Relaxed structures: SiGe

In SiGe, every Si atom was replaced by Ti, Sn or Ta. Each began in the structure of SiGe, and the atoms and the lattice relaxed within its symmetry.

TiGe (F-43m), unstable to distortion according to a learned potential, relaxed in r2SCAN (VASP):
{"group": "F-43m", "cell": {"a": 5.823}, "sites": [["Ge", "4d", 0.25, 0.25, 0.75], ["Ti", "4a", 0, 0, 0]]}
